Relaxed structures: GeBr4

Biaxial strain was applied to GeBr4 in the (001) plane. Positive strain is tensile. The atoms and the rest of the lattice relaxed, so that the only stress is the imposed one.

GeBr4 (P-43m), relaxed in r2SCAN+D3(BJ) (VASP):
{"group": "P-43m", "cell": {"a": 5.631}, "sites": [["Br", "4e", 0.2339, 0.2339, 0.2339], ["Ge", "1a", 0, 0, 0]]}

GeBr4 (P-43m), relaxed in rev-vdW-DF2 (VASP):
{"group": "P-43m", "cell": {"a": 5.597}, "sites": [["Br", "4e", 0.238, 0.238, 0.238], ["Ge", "1a", 0, 0, 0]]}

GeBr4 (P-43m), relaxed in LDA (CP2K):
{"group": "P-43m", "cell": {"a": 5.402}, "sites": [["Br", "4e", 0.2426, 0.2426, 0.2426], ["Ge", "1a", 0, 0, 0]]}

GeBr4 (P-43m), +1.5% biaxial strain in the (001) plane, relaxed in r2SCAN+D3(BJ) (VASP):
{"group": "P-42m", "cell": {"a": 5.715, "c": 5.604}, "sites": [["Br", "4n", 0.2313, 0.2313, 0.2334], ["Ge", "1a", 0, 0, 0]]}

GeBr4 (P-43m), +1.5% biaxial strain in the (001) plane, relaxed in rev-vdW-DF2 (VASP):
{"group": "P-42m", "cell": {"a": 5.682, "c": 5.566}, "sites": [["Br", "4n", 0.2354, 0.2354, 0.2373], ["Ge", "1a", 0, 0, 0]]}

GeBr4 (P-43m), +1.5% biaxial strain in the (001) plane, relaxed in LDA (CP2K):
{"group": "P-42m", "cell": {"a": 5.482, "c": 5.359}, "sites": [["Br", "4n", 0.2401, 0.2401, 0.2423], ["Ge", "1a", 0, 0, 0]]}

GeBr4 (P-43m), +3% biaxial strain in the (001) plane, relaxed in r2SCAN+D3(BJ) (VASP):
{"group": "P-42m", "cell": {"a": 5.799, "c": 5.581}, "sites": [["Br", "4n", 0.2286, 0.2286, 0.2329], ["Ge", "1a", 0, 0, 0]]}

GeBr4 (P-43m), +3% biaxial strain in the (001) plane, relaxed in rev-vdW-DF2 (VASP):
{"group": "P-42m", "cell": {"a": 5.766, "c": 5.534}, "sites": [["Br", "4n", 0.2329, 0.2329, 0.2368], ["Ge", "1a", 0, 0, 0]]}

GeBr4 (P-43m), +3% biaxial strain in the (001) plane, relaxed in LDA (CP2K):
{"group": "P-42m", "cell": {"a": 5.563, "c": 5.32}, "sites": [["Br", "4n", 0.2376, 0.2376, 0.242], ["Ge", "1a", 0, 0, 0]]}

GeBr4 (P-43m), +4.5% biaxial strain in the (001) plane, relaxed in r2SCAN+D3(BJ) (VASP):
{"group": "P-42m", "cell": {"a": 5.884, "c": 5.572}, "sites": [["Br", "4n", 0.2259, 0.2259, 0.2322], ["Ge", "1a", 0, 0, 0]]}

GeBr4 (P-43m), +4.5% biaxial strain in the (001) plane, relaxed in rev-vdW-DF2 (VASP):
{"group": "P-42m", "cell": {"a": 5.85, "c": 5.505}, "sites": [["Br", "4n", 0.2303, 0.2303, 0.2364], ["Ge", "1a", 0, 0, 0]]}

GeBr4 (P-43m), +4.5% biaxial strain in the (001) plane, relaxed in LDA (CP2K):
{"group": "P-42m", "cell": {"a": 5.644, "c": 5.286}, "sites": [["Br", "4n", 0.2351, 0.2351, 0.2417], ["Ge", "1a", 0, 0, 0]]}

GeBr4 (P-43m), +4.5% biaxial strain in the (001) plane, other dimensions held, relaxed in r2SCAN+D3(BJ) (VASP):
{"group": "P-42m", "cell": {"a": 5.884, "c": 5.63}, "sites": [["Br", "4n", 0.2255, 0.2255, 0.2307], ["Ge", "1a", 0, 0, 0]]}

GeBr4 (P-43m), +4.5% biaxial strain in the (001) plane, other dimensions held, relaxed in rev-vdW-DF2 (VASP):
{"group": "P-42m", "cell": {"a": 5.85, "c": 5.598}, "sites": [["Br", "4n", 0.2295, 0.2295, 0.2342], ["Ge", "1a", 0, 0, 0]]}

GeBr4 (P-43m), +4.5% biaxial strain in the (001) plane, other dimensions held, relaxed in LDA (CP2K):
{"group": "P-42m", "cell": {"a": 5.644, "c": 5.401}, "sites": [["Br", "4n", 0.2339, 0.2339, 0.2389], ["Ge", "1a", 0, 0, 0]]}
